Crystal record: Y3PtAg2 (P4/mmm)

Y3PtAg2 was derived from Y3NiAg2 (P4/mmm) by replacing Ni by Pt.

The geometry is from r2SCAN (VASP, 450 eV cutoff) under symmetry constraints. Single-point runs followed with the hybrid HSE06 (VASP). Values from PBEsol (VASP) and the machine-learned potential MACE-MPA-0 follow a separate relaxation.

Computing times, on virtual CPUs of a shared Intel Xeon server
Method | k-points | One run
r2SCAN (VASP) | 10×10×3 | 3.9 min on 2 CPUs
PBEsol (VASP) | 10×10×3 | 89 s on 1 CPU
M11-L (VASP) | 10×10×3 | 17 min on 4 CPUs
r2SCAN+rVV10 (VASP) | 10×10×3 | 6.9 min on 2 CPUs
HSEsol (VASP) | 10×10×4 | 20 min on 16 CPUs
HSE06 (VASP) | 10×10×4 | 23 min on 16 CPUs
MACE-MPA-0 | n/a | under 1 s on 1 CPU
One run is the wall time to compute the 6-atom cell from scratch, at fixed geometry with those k-points, plus any analysis of its bands, orbitals and charges, which differs between methods. HSEsol (VASP) takes its exact exchange from every second k-point along each axis. HSE06 (VASP) takes its exact exchange from every second k-point along each axis.

HSE06 tends to make a metal's bands too wide and its moments too large, so a GGA is often nearer to measurement. The density of states is a broadened average over interpolated bands, and can be 20% or more from the value at the Fermi level itself.

Property | r2SCAN | HSE06 | PBEsol | MACE-MPA-0
Formation energy (eV/atom) | −0.676 | n/a | −0.624 | −0.644
Volume per atom (Å³) | 22.92 | n/a | 22.13 | 23.33
Bulk modulus (GPa) | 84 | n/a | 87 | 72
Density of states at E_F (states/eV per atom) | 0.70 | 0.55 | 0.75 | n/a
Shear modulus (GPa) | 34 | n/a | 36 | 30
Debye temperature from elasticity (K) | 238 | n/a | 245 | 226

It has no band gap in r2SCAN. It has none in HSEsol or HSE06 either.

At 0 K, MACE-MPA-0 finds no imaginary vibration in a supercell of 24 atoms.

The crystal is tetragonal (P4/mmm). Its primitive cell in fractional coordinates:
a, b, c = 3.556, 3.556, 10.876 Å; α, β, γ = 90°, 90°, 90°
Pt 0.5 0.5 0.5
Y 0 0 0
Y 0 0 0.3468
Y 0 0 0.6532
Ag 0.5 0.5 0.1686
Ag 0.5 0.5 0.8314